Relaxed structures: ZrIr3

Biaxial strain was applied to ZrIr3 in the (001) plane. Positive strain is tensile. The atoms and the rest of the lattice relaxed, so that the only stress is the imposed one.

ZrIr3 (Pm-3m), -1.5% biaxial strain in the (001) plane, relaxed in PBEsol (our DFT code):
{"group": "P4/mmm", "cell": {"a": 3.874, "c": 3.995}, "sites": [["Ir", "1c", 0.5, 0.5, 0], ["Ir", "2e", 0, 0.5, 0.5], ["Zr", "1a", 0, 0, 0]]}

ZrIr3 (Pm-3m), -1.5% biaxial strain in the (001) plane, relaxed in LDA (VASP):
{"group": "P4/mmm", "cell": {"a": 3.862, "c": 3.984}, "sites": [["Ir", "1c", 0.5, 0.5, 0], ["Ir", "2e", 0, 0.5, 0.5], ["Zr", "1a", 0, 0, 0]]}

ZrIr3 (Pm-3m), -1.5% biaxial strain in the (001) plane, relaxed in revPBE (SIESTA):
{"group": "P4/mmm", "cell": {"a": 3.932, "c": 4.052}, "sites": [["Ir", "1c", 0.5, 0.5, 0], ["Ir", "2e", 0, 0.5, 0.5], ["Zr", "1a", 0, 0, 0]]}

ZrIr3 (Pm-3m), +1.5% biaxial strain in the (001) plane, relaxed in PBEsol (our DFT code):
{"group": "P4/mmm", "cell": {"a": 3.992, "c": 3.874}, "sites": [["Ir", "1c", 0.5, 0.5, 0], ["Ir", "2e", 0, 0.5, 0.5], ["Zr", "1a", 0, 0, 0]]}

ZrIr3 (Pm-3m), +1.5% biaxial strain in the (001) plane, relaxed in LDA (VASP):
{"group": "P4/mmm", "cell": {"a": 3.98, "c": 3.861}, "sites": [["Ir", "1c", 0.5, 0.5, 0], ["Ir", "2e", 0, 0.5, 0.5], ["Zr", "1a", 0, 0, 0]]}

ZrIr3 (Pm-3m), +1.5% biaxial strain in the (001) plane, relaxed in revPBE (SIESTA):
{"group": "P4/mmm", "cell": {"a": 4.051, "c": 3.931}, "sites": [["Ir", "1c", 0.5, 0.5, 0], ["Ir", "2e", 0, 0.5, 0.5], ["Zr", "1a", 0, 0, 0]]}

ZrIr3 (Pm-3m), +3% biaxial strain in the (001) plane, relaxed in PBEsol (our DFT code):
{"group": "P4/mmm", "cell": {"a": 4.051, "c": 3.822}, "sites": [["Ir", "1c", 0.5, 0.5, 0], ["Ir", "2e", 0, 0.5, 0.5], ["Zr", "1a", 0, 0, 0]]}

ZrIr3 (Pm-3m), +3% biaxial strain in the (001) plane, relaxed in LDA (VASP):
{"group": "P4/mmm", "cell": {"a": 4.039, "c": 3.808}, "sites": [["Ir", "1c", 0.5, 0.5, 0], ["Ir", "2e", 0, 0.5, 0.5], ["Zr", "1a", 0, 0, 0]]}

ZrIr3 (Pm-3m), +3% biaxial strain in the (001) plane, relaxed in r2SCAN (our DFT code):
{"group": "P4/mmm", "cell": {"a": 4.074, "c": 3.846}, "sites": [["Ir", "1c", 0.5, 0.5, 0], ["Ir", "2e", 0, 0.5, 0.5], ["Zr", "1a", 0, 0, 0]]}

ZrIr3 (Pm-3m), +3% biaxial strain in the (001) plane, relaxed in revPBE (SIESTA):
{"group": "P4/mmm", "cell": {"a": 4.111, "c": 3.877}, "sites": [["Ir", "1c", 0.5, 0.5, 0], ["Ir", "2e", 0, 0.5, 0.5], ["Zr", "1a", 0, 0, 0]]}

ZrIr3 (Pm-3m), +3% biaxial strain in the (001) plane, other dimensions held, relaxed in PBEsol (our DFT code):
{"group": "P4/mmm", "cell": {"a": 4.051, "c": 3.933}, "sites": [["Ir", "1c", 0.5, 0.5, 0], ["Ir", "2e", 0, 0.5, 0.5], ["Zr", "1a", 0, 0, 0]]}

ZrIr3 (Pm-3m), +3% biaxial strain in the (001) plane, other dimensions held, relaxed in LDA (VASP):
{"group": "P4/mmm", "cell": {"a": 4.039, "c": 3.921}, "sites": [["Ir", "1c", 0.5, 0.5, 0], ["Ir", "2e", 0, 0.5, 0.5], ["Zr", "1a", 0, 0, 0]]}

ZrIr3 (Pm-3m), +3% biaxial strain in the (001) plane, other dimensions held, relaxed in revPBE (SIESTA):
{"group": "P4/mmm", "cell": {"a": 4.111, "c": 3.991}, "sites": [["Ir", "1c", 0.5, 0.5, 0], ["Ir", "2e", 0, 0.5, 0.5], ["Zr", "1a", 0, 0, 0]]}
